Relaxed structures: Sb2AsS2

In Sb2AsS2, one Sb atom in 12 (5-fold site) was replaced by Na, Ta or Ir. All runs used one cell of 30 atoms, in which the atoms and the lattice relaxed.

Sb2AsS2 (C2/m), relaxed in r2SCAN+rVV10+SOC (our DFT code):
{"group": "C2/m", "cell": {"a": 10.89, "b": 3.952, "c": 12.547, "beta": 114.54}, "sites": [["As", "4i", 0.1167, 0, 0.5116], ["S", "4i", 0.033, 0.5, 0.7369], ["S", "4i", 0.1753, 0.5, 0.0749], ["Sb", "4i", 0.0898, 0, 0.8989], ["Sb", "4i", 0.2195, 0.5, 0.6699]]}

Sb2AsS2 (C2/m), relaxed in HSE06+D3(BJ) (VASP):
{"group": "C2/m", "cell": {"a": 10.482, "b": 3.909, "c": 11.995, "beta": 114.55}, "sites": [["As", "4i", 0.119, 0, 0.5096], ["S", "4i", 0.0271, 0.5, 0.7334], ["S", "4i", 0.1767, 0.5, 0.0801], ["Sb", "4i", 0.0827, 0, 0.898], ["Sb", "4i", 0.2276, 0.5, 0.6728]]}

Na substituting for Sb (5-fold site) in Sb2AsS2 (C2/m), 1 in 12, relaxed in r2SCAN+D3(BJ) (our DFT code):
30
Lattice="5.4581 -5.9314 -0.0901 -5.4581 -5.9314 0.0901 -5.3163 0 -11.1816" pbc="T T T"
S -6.719 -5.931 -10.301
S -1.337 -7.963 -10.24
S -1.337 -3.9 -10.24
Sb -3.772 -7.948 -10.09
Na -9.596 -5.931 -10.065
Sb -3.772 -3.915 -10.09
S -3.785 -9.771 -8.253
S -3.785 -2.091 -8.253
S -3.651 -5.931 -8.246
Sb -6.885 -7.948 -7.544
Sb -1.288 -5.931 -7.53
Sb -6.885 -3.914 -7.544
As -7.004 -5.931 -5.766
As -1.466 -7.929 -5.744
As -1.466 -3.934 -5.744
As 1.546 -5.931 -5.537
As -3.855 -7.886 -5.361
As -3.855 -3.977 -5.361
Sb 1.463 -7.893 -3.675
Sb 1.463 -3.97 -3.675
Sb -3.936 -5.931 -3.514
S -1.581 -9.956 -3.05
S -1.581 -1.906 -3.05
S -1.571 -5.931 -2.861
Sb 3.999 -5.931 -1.44
S 1.621 -5.931 -1.039
S -3.884 -7.985 -0.886
Sb -1.471 -7.799 -0.871
Sb -1.471 -4.064 -0.871
S -3.884 -3.878 -0.886

Na substituting for Sb (5-fold site) in Sb2AsS2 (C2/m), 1 in 12, relaxed in rVV10 (our DFT code):
30
Lattice="5.5296 -6.0635 -0.0893 -5.5296 -6.0635 0.0893 -5.39 0 -11.3355" pbc="T T T"
S -1.343 -8.122 -10.385
S -6.778 -6.063 -10.45
S -1.343 -4.005 -10.385
Sb -3.827 -8.12 -10.207
Na -9.642 -6.063 -10.176
Sb -3.827 -4.007 -10.207
S -3.843 -9.998 -8.35
S -3.843 -2.129 -8.35
S -3.715 -6.063 -8.331
Sb -6.955 -8.115 -7.656
Sb -1.282 -6.063 -7.651
Sb -6.955 -4.011 -7.656
As -1.467 -8.107 -5.817
As -7.073 -6.063 -5.824
As -1.467 -4.02 -5.817
As 1.555 -6.063 -5.608
As -3.921 -8.068 -5.462
As -3.921 -4.059 -5.462
Sb 1.467 -8.076 -3.711
Sb 1.467 -4.051 -3.711
Sb -4.019 -6.063 -3.581
S -1.593 -10.171 -3.093
S -1.593 -1.956 -3.093
S -1.591 -6.063 -2.936
Sb 4.048 -6.063 -1.424
S 1.615 -6.063 -1.064
S -3.981 -8.142 -0.897
Sb -1.52 -7.976 -0.917
Sb -1.52 -4.151 -0.917
S -3.981 -3.985 -0.897

Na substituting for Sb (5-fold site) in Sb2AsS2 (C2/m), 1 in 12, relaxed in BEEF-vdW (VASP):
30
Lattice="5.6329 -6.0521 -0.0467 -5.6329 -6.0521 0.0467 -5.5812 0 -11.5228" pbc="T T T"
S -7.005 -6.052 -10.679
S -1.476 -8.155 -10.543
S -1.476 -3.949 -10.543
Sb -3.934 -8.126 -10.384
Na -9.912 -6.052 -10.375
Sb -3.934 -3.979 -10.384
S -3.993 -9.957 -8.501
S -3.834 -6.052 -8.501
S -3.993 -2.147 -8.501
Sb -7.243 -8.118 -7.824
Sb -1.462 -6.052 -7.774
Sb -7.243 -3.986 -7.824
As -7.314 -6.052 -6.013
As -1.583 -8.089 -5.94
As -1.583 -4.015 -5.94
As 1.551 -6.052 -5.64
As -4.007 -8.049 -5.502
As -4.007 -4.056 -5.502
Sb 1.541 -8.047 -3.735
Sb 1.541 -4.057 -3.735
Sb -4.033 -6.052 -3.618
S -1.654 -10.177 -3.159
S -1.654 -1.927 -3.159
S -1.645 -6.052 -2.952
Sb 4.081 -6.052 -1.479
S 1.688 -6.052 -1.049
S -4.005 -8.131 -0.886
Sb -1.565 -7.948 -0.909
Sb -1.565 -4.157 -0.909
S -4.005 -3.973 -0.886

Na substituting for Sb (5-fold site) in Sb2AsS2 (C2/m), 1 in 12, relaxed in r2SCAN+rVV10+SOC (our DFT code):
30
Lattice="5.4684 -5.9363 -0.0737 -5.4684 -5.9363 0.0737 -5.3607 0 -11.2294" pbc="T T T"
S -6.763 -5.936 -10.359
S -1.37 -7.97 -10.279
S -1.37 -3.903 -10.279
Sb -3.807 -7.955 -10.123
Na -9.648 -5.936 -10.119
Sb -3.807 -3.918 -10.123
S -3.82 -9.779 -8.28
S -3.688 -5.936 -8.27
S -3.82 -2.093 -8.28
Sb -6.926 -7.954 -7.591
Sb -1.323 -5.936 -7.561
Sb -6.926 -3.918 -7.591
As -1.488 -7.937 -5.767
As -7.036 -5.936 -5.806
As -1.488 -3.936 -5.767
As 1.531 -5.936 -5.545
As -3.88 -7.892 -5.385
As -3.88 -3.98 -5.385
Sb 1.458 -7.898 -3.676
Sb 1.458 -3.974 -3.676
Sb -3.947 -5.936 -3.53
S -1.591 -9.966 -3.074
S -1.591 -1.906 -3.074
S -1.578 -5.936 -2.881
Sb 4 -5.936 -1.443
S 1.622 -5.936 -1.03
S -3.892 -7.995 -0.892
Sb -1.476 -7.806 -0.882
Sb -1.476 -4.067 -0.882
S -3.892 -3.878 -0.892

Na substituting for Sb (5-fold site) in Sb2AsS2 (C2/m), 1 in 12, relaxed in HSE06+D3(BJ) (VASP):
30
Lattice="5.262 -5.8317 -0.0993 -5.262 -5.8317 0.0993 -5.0992 0 -10.745" pbc="T T T"
S -6.436 -5.832 -9.856
S -1.235 -7.785 -9.838
S -1.235 -3.878 -9.838
Sb -3.659 -7.803 -9.665
Na -9.251 -5.832 -9.657
Sb -3.659 -3.861 -9.665
S -3.599 -9.636 -7.886
S -3.517 -5.832 -7.857
S -3.599 -2.028 -7.886
Sb -6.487 -7.797 -7.234
Sb -1.116 -5.832 -7.249
Sb -6.487 -3.866 -7.234
As -1.359 -7.797 -5.473
As -1.359 -3.866 -5.473
As -6.663 -5.832 -5.449
As 1.482 -5.832 -5.369
As -3.753 -7.754 -5.222
As -3.753 -3.91 -5.222
Sb 1.297 -7.77 -3.537
Sb 1.297 -3.893 -3.537
Sb -3.902 -5.832 -3.391
S -1.535 -9.766 -2.963
S -1.535 -1.897 -2.963
S -1.519 -5.832 -2.803
Sb 3.894 -5.832 -1.377
S 1.511 -5.832 -1.018
S -3.78 -7.857 -0.878
Sb -1.376 -7.679 -0.879
Sb -1.376 -3.984 -0.879
S -3.78 -3.806 -0.878

Ta substituting for Sb (5-fold site) in Sb2AsS2 (C2/m), 1 in 12, relaxed in r2SCAN+D3(BJ) (our DFT code):
30
Lattice="5.6067 -5.8118 -0.1494 -5.6067 -5.8118 0.1494 -5.3388 0 -11.1529" pbc="T T T"
S -1.278 -7.717 -10.416
S -1.278 -3.906 -10.416
S -6.551 -5.812 -10.068
Sb -3.696 -7.767 -10.038
Sb -3.696 -3.856 -10.038
Ta -8.739 -5.812 -9.884
S -3.477 -9.905 -8.415
S -3.477 -1.719 -8.415
S -3.465 -5.812 -8.206
Sb -0.991 -5.812 -7.49
Sb -6.425 -7.751 -7.151
Sb -6.425 -3.872 -7.151
As -1.435 -7.711 -5.649
As 1.595 -5.812 -5.642
As -1.435 -3.913 -5.649
As -4.036 -7.764 -5.525
As -4.036 -3.86 -5.525
As -7.057 -5.812 -5.436
Sb 1.048 -7.747 -3.899
Sb 1.048 -3.877 -3.899
Sb -4.591 -5.812 -3.774
S -1.995 -5.812 -3.032
S -2.018 -9.609 -2.946
S -2.018 -2.014 -2.946
Sb -1.627 -7.768 -1.331
Sb -1.627 -3.856 -1.331
Sb 4.003 -5.812 -1.121
S 1.571 -5.812 -0.868
S -3.987 -7.49 -0.518
S -3.987 -4.133 -0.518

Ta substituting for Sb (5-fold site) in Sb2AsS2 (C2/m), 1 in 12, relaxed in rVV10 (our DFT code):
30
Lattice="5.6967 -5.9503 -0.1376 -5.6967 -5.9503 0.1376 -5.4517 0 -11.2934" pbc="T T T"
S -1.314 -7.908 -10.519
S -1.314 -3.992 -10.519
Sb -3.782 -7.958 -10.154
S -6.693 -5.95 -10.212
Sb -3.782 -3.943 -10.154
Ta -8.916 -5.95 -10.026
S -3.598 -10.171 -8.522
S -3.598 -1.729 -8.522
S -3.578 -5.95 -8.292
Sb -1.04 -5.95 -7.628
Sb -6.561 -7.93 -7.268
Sb -6.561 -3.971 -7.268
As -1.469 -7.889 -5.727
As 1.599 -5.95 -5.701
As -1.469 -4.011 -5.727
As -4.114 -7.95 -5.594
As -4.114 -3.951 -5.594
As -7.178 -5.95 -5.497
Sb 1.081 -7.928 -3.904
Sb 1.081 -3.972 -3.904
Sb -4.641 -5.95 -3.791
S -1.981 -5.95 -3.089
S -2.012 -9.844 -2.998
S -2.012 -2.057 -2.998
Sb -1.651 -7.954 -1.349
Sb -1.651 -3.946 -1.349
Sb 4.063 -5.95 -1.135
S 1.577 -5.95 -0.883
S -4.075 -7.648 -0.538
S -4.075 -4.253 -0.538

Ta substituting for Sb (5-fold site) in Sb2AsS2 (C2/m), 1 in 12, relaxed in BEEF-vdW (VASP):
30
Lattice="5.76 -5.8984 -0.1595 -5.76 -5.8984 0.1595 -5.4743 0 -11.5191" pbc="T T T"
S -1.302 -7.821 -10.78
S -1.302 -3.976 -10.78
Sb -3.74 -7.898 -10.372
S -6.709 -5.898 -10.418
Sb -3.74 -3.899 -10.372
Ta -8.91 -5.898 -10.205
S -3.537 -10.073 -8.748
S -3.537 -1.724 -8.748
S -3.534 -5.898 -8.504
Sb -1.055 -5.898 -7.764
Sb -6.576 -7.867 -7.352
Sb -6.576 -3.929 -7.352
As -1.472 -7.809 -5.857
As -1.472 -3.988 -5.857
As 1.655 -5.898 -5.815
As -4.141 -7.883 -5.698
As -4.141 -3.914 -5.698
As -7.237 -5.898 -5.605
Sb 1.119 -7.86 -4.024
Sb 1.119 -3.937 -4.024
Sb -4.732 -5.898 -3.916
S -2.087 -5.898 -3.108
S -2.109 -9.724 -3.025
S -2.109 -2.072 -3.025
Sb -1.737 -7.862 -1.394
Sb -1.737 -3.934 -1.394
Sb 4.059 -5.898 -1.1
S 1.607 -5.898 -0.867
S -4.089 -7.58 -0.491
S -4.089 -4.217 -0.491

Ta substituting for Sb (5-fold site) in Sb2AsS2 (C2/m), 1 in 12, relaxed in r2SCAN+rVV10+SOC (our DFT code):
30
Lattice="5.619 -5.8225 -0.1464 -5.619 -5.8225 0.1464 -5.3568 0 -11.1605" pbc="T T T"
S -1.289 -7.733 -10.419
S -1.289 -3.912 -10.419
S -6.576 -5.823 -10.073
Sb -3.71 -7.782 -10.043
Sb -3.71 -3.863 -10.043
Ta -8.766 -5.823 -9.894
S -3.495 -9.926 -8.419
S -3.495 -1.719 -8.419
S -3.48 -5.823 -8.205
Sb -1.004 -5.823 -7.496
Sb -6.454 -7.767 -7.156
Sb -6.454 -3.878 -7.156
As 1.604 -5.823 -5.653
As -1.442 -7.724 -5.646
As -1.442 -3.921 -5.646
As -4.046 -7.776 -5.536
As -4.046 -3.869 -5.536
As -7.079 -5.823 -5.434
Sb 1.058 -7.763 -3.903
Sb 1.058 -3.882 -3.903
Sb -4.592 -5.823 -3.773
S -2.016 -9.626 -2.952
S -1.998 -5.823 -3.041
S -2.016 -2.019 -2.952
Sb -1.633 -7.783 -1.333
Sb -1.633 -3.862 -1.333
Sb 4.011 -5.823 -1.118
S 1.576 -5.823 -0.868
S -3.996 -7.502 -0.52
S -3.996 -4.143 -0.52

Ta substituting for Sb (5-fold site) in Sb2AsS2 (C2/m), 1 in 12, relaxed in HSE06+D3(BJ) (VASP):
30
Lattice="5.4281 -5.758 -0.1222 -5.4281 -5.758 0.1222 -5.2092 0 -10.6411" pbc="T T T"
S -1.287 -7.661 -9.856
S -1.287 -3.855 -9.856
Sb -3.707 -7.691 -9.577
S -6.434 -5.758 -9.594
Sb -3.707 -3.825 -9.577
Ta -8.617 -5.758 -9.474
S -3.491 -9.804 -7.961
S -3.491 -1.712 -7.961
S -3.477 -5.758 -7.787
Sb -0.979 -5.758 -7.204
Sb -6.285 -7.682 -6.918
Sb -6.285 -3.834 -6.918
As -1.397 -7.641 -5.367
As 1.502 -5.758 -5.365
As -1.397 -3.875 -5.367
As -3.926 -7.69 -5.275
As -3.926 -3.826 -5.275
As -6.84 -5.758 -5.19
Sb 1.038 -7.679 -3.615
Sb 1.038 -3.837 -3.615
Sb -4.418 -5.758 -3.517
S -1.844 -9.544 -2.866
S -1.818 -5.758 -2.939
S -1.844 -1.972 -2.866
Sb -1.464 -7.7 -1.251
Sb -1.464 -3.816 -1.251
Sb 3.944 -5.758 -1.084
S 1.5 -5.758 -0.894
S -3.889 -7.44 -0.599
S -3.889 -4.076 -0.599

Ir substituting for Sb (5-fold site) in Sb2AsS2 (C2/m), 1 in 12, relaxed in r2SCAN+D3(BJ) (our DFT code):
30
Lattice="5.4633 -5.8519 -0.0599 -5.4633 -5.8519 0.0599 -5.3833 0 -11.2222" pbc="T T T"
S -1.452 -7.782 -10.414
S -6.844 -5.852 -10.401
S -1.452 -3.921 -10.414
Sb -3.88 -7.874 -10.081
Sb -3.88 -3.83 -10.081
Ir -9.056 -5.852 -10.044
S -3.581 -9.982 -8.461
S -3.581 -1.721 -8.461
S -3.615 -5.852 -8.256
Sb -1.226 -5.852 -7.616
Sb -6.677 -7.764 -7.515
Sb -6.677 -3.939 -7.515
As -1.528 -7.817 -5.807
As -1.528 -3.886 -5.807
As -6.976 -5.852 -5.666
As -3.94 -7.805 -5.514
As 1.523 -5.852 -5.535
As -3.94 -3.899 -5.514
Sb 1.22 -7.82 -3.741
Sb -4.175 -5.852 -3.684
Sb 1.22 -3.883 -3.741
S -1.77 -5.852 -2.972
S -1.884 -9.675 -2.921
S -1.884 -2.029 -2.921
Sb 3.9 -5.852 -1.174
Sb -1.421 -7.772 -1.088
Sb -1.421 -3.932 -1.088
S 1.488 -5.852 -0.894
S -3.856 -7.519 -0.504
S -3.856 -4.184 -0.504

Ir substituting for Sb (5-fold site) in Sb2AsS2 (C2/m), 1 in 12, relaxed in rVV10 (our DFT code):
30
Lattice="5.5308 -5.9985 -0.0428 -5.5308 -5.9985 0.0428 -5.487 0 -11.3836" pbc="T T T"
S -6.96 -5.999 -10.558
S -1.487 -7.982 -10.542
S -1.487 -4.015 -10.542
Sb -3.96 -8.077 -10.198
Ir -9.214 -5.999 -10.191
Sb -3.96 -3.92 -10.198
S -3.672 -10.251 -8.567
S -3.672 -1.746 -8.567
S -3.711 -5.999 -8.342
Sb -1.256 -5.999 -7.751
Sb -6.767 -7.956 -7.645
Sb -6.767 -4.041 -7.645
As -1.543 -8.01 -5.889
As -1.543 -3.987 -5.889
As -7.058 -5.999 -5.753
As -4.019 -7.999 -5.601
As 1.512 -5.999 -5.609
As -4.019 -3.998 -5.601
Sb 1.221 -8.014 -3.771
Sb 1.221 -3.983 -3.771
Sb -4.252 -5.999 -3.728
S -1.887 -9.923 -2.989
S -1.782 -5.999 -3.048
S -1.887 -2.074 -2.989
Sb 3.934 -5.999 -1.175
Sb -1.449 -7.963 -1.131
Sb -1.449 -4.034 -1.131
S 1.472 -5.999 -0.902
S -3.933 -7.696 -0.516
S -3.933 -4.301 -0.516

Ir substituting for Sb (5-fold site) in Sb2AsS2 (C2/m), 1 in 12, relaxed in BEEF-vdW (VASP):
30
Lattice="5.6395 -5.949 -0.0287 -5.6395 -5.949 0.0287 -5.6248 0 -11.5616" pbc="T T T"
S -7.131 -5.949 -10.783
S -1.564 -7.922 -10.744
S -1.564 -3.976 -10.744
Sb -4.005 -8.013 -10.365
Ir -9.362 -5.949 -10.362
Sb -4.005 -3.885 -10.365
S -3.717 -10.159 -8.725
S -3.717 -1.739 -8.725
S -3.759 -5.949 -8.502
Sb -6.976 -7.885 -7.768
Sb -1.352 -5.949 -7.842
Sb -6.976 -4.013 -7.768
As -1.625 -7.95 -5.988
As -1.625 -3.948 -5.988
As -7.255 -5.949 -5.871
As -4.088 -7.931 -5.671
As 1.545 -5.949 -5.667
As -4.088 -3.967 -5.671
Sb 1.272 -7.949 -3.825
Sb -4.286 -5.949 -3.792
Sb 1.272 -3.949 -3.825
S -1.864 -5.949 -3.065
S -1.988 -9.846 -3.011
S -1.988 -2.052 -3.011
Sb 3.944 -5.949 -1.201
Sb -1.524 -7.895 -1.138
Sb -1.524 -4.003 -1.138
S 1.517 -5.949 -0.872
S -3.969 -7.631 -0.499
S -3.969 -4.267 -0.499

Ir substituting for Sb (5-fold site) in Sb2AsS2 (C2/m), 1 in 12, relaxed in r2SCAN+rVV10+SOC (our DFT code):
30
Lattice="5.476 -5.8611 -0.0554 -5.476 -5.8611 0.0554 -5.4053 0 -11.2427" pbc="T T T"
S -1.465 -7.796 -10.429
S -6.868 -5.861 -10.42
S -1.465 -3.926 -10.429
Sb -3.896 -7.885 -10.098
Ir -9.087 -5.861 -10.065
Sb -3.896 -3.837 -10.098
S -3.601 -10 -8.475
S -3.601 -1.722 -8.475
S -3.634 -5.861 -8.267
Sb -1.241 -5.861 -7.629
Sb -6.705 -7.776 -7.534
Sb -6.705 -3.947 -7.534
As -1.537 -7.83 -5.817
As -1.537 -3.892 -5.817
As -6.999 -5.861 -5.68
As -3.952 -7.818 -5.525
As 1.522 -5.861 -5.541
As -3.952 -3.905 -5.525
Sb 1.226 -7.833 -3.742
Sb -4.181 -5.861 -3.691
Sb 1.226 -3.889 -3.742
S -1.773 -5.861 -2.981
S -1.886 -9.69 -2.93
S -1.886 -2.032 -2.93
Sb 3.907 -5.861 -1.174
Sb -1.428 -7.783 -1.09
Sb -1.428 -3.939 -1.09
S 1.494 -5.861 -0.894
S -3.866 -7.53 -0.508
S -3.866 -4.192 -0.508

Ir substituting for Sb (5-fold site) in Sb2AsS2 (C2/m), 1 in 12, relaxed in HSE06+D3(BJ) (VASP):
30
Lattice="5.2579 -5.8017 -0.0585 -5.2579 -5.8017 0.0585 -5.1789 0 -10.7534" pbc="T T T"
S -1.388 -7.716 -9.923
S -6.591 -5.802 -9.892
S -1.388 -3.888 -9.923
Sb -3.81 -7.804 -9.643
Ir -8.809 -5.802 -9.615
Sb -3.81 -3.799 -9.643
S -3.5 -9.875 -8.048
S -3.5 -1.729 -8.048
S -3.519 -5.802 -7.876
Sb -1.101 -5.802 -7.347
Sb -6.357 -7.707 -7.244
Sb -6.357 -3.897 -7.244
As -1.419 -7.742 -5.548
As -1.419 -3.862 -5.548
As -6.662 -5.802 -5.417
As -3.812 -7.74 -5.309
As 1.445 -5.802 -5.328
As -3.812 -3.863 -5.309
Sb 1.127 -7.751 -3.555
Sb 1.127 -3.852 -3.555
Sb -4.089 -5.802 -3.506
S -1.658 -5.802 -2.883
S -1.746 -9.594 -2.839
S -1.746 -2.009 -2.839
Sb 3.827 -5.802 -1.131
Sb -1.318 -7.7 -1.046
Sb -1.318 -3.904 -1.046
S 1.418 -5.802 -0.908
S -3.75 -7.47 -0.543
S -3.75 -4.133 -0.543
